Relaxed structures: ZrTiTe4

Biaxial strain was applied to a sheet of ZrTiTe4 in its plane. Positive strain is tensile. Only the atoms relaxed in the strained cells.

A sheet of ZrTiTe4, relaxed in PBEsol (GPAW):
6
Lattice="3.7528 0 0 0 6.5636 0 0 0 16.6171" pbc="T T F"
Te 0 4.457 6.501
Te 1.876 1.031 6.558
Ti 0 0 8.309
Zr 1.876 3.282 8.309
Te 0 2.106 10.116
Te 1.876 5.532 10.06

A sheet of ZrTiTe4, -3% biaxial strain in its plane, relaxed in PBEsol (GPAW):
6
Lattice="3.6399 0 0 0 6.3677 0 0 0 16.6171" pbc="T T F"
Te 0 4.32 6.444
Te 1.82 1.001 6.503
Ti 0 0 8.309
Zr 1.82 3.184 8.309
Te 1.82 5.366 10.114
Te 0 2.048 10.173

A sheet of ZrTiTe4, -1.5% biaxial strain in its plane, relaxed in PBEsol (GPAW):
6
Lattice="3.6962 0 0 0 6.4662 0 0 0 16.6171" pbc="T T F"
Te 1.848 1.017 6.53
Te 0 4.39 6.472
Ti 0 0 8.309
Zr 1.848 3.233 8.309
Te 0 2.076 10.145
Te 1.848 5.449 10.087

A sheet of ZrTiTe4, +1.5% biaxial strain in its plane, relaxed in PBEsol (GPAW):
6
Lattice="3.8088 0 0 0 6.6632 0 0 0 16.6171" pbc="T T F"
Te 0 4.525 6.527
Te 1.904 1.045 6.584
Ti 0 0 8.309
Zr 1.904 3.332 8.309
Te 1.904 5.618 10.033
Te 0 2.138 10.09

A sheet of ZrTiTe4, +3% biaxial strain in its plane, relaxed in PBEsol (GPAW):
6
Lattice="3.8651 0 0 0 6.7616 0 0 0 16.6171" pbc="T T F"
Te 1.933 1.059 6.611
Te 0 4.591 6.556
Ti 0 0 8.309
Zr 1.933 3.381 8.309
Te 1.933 5.703 10.006
Te 0 2.171 10.061
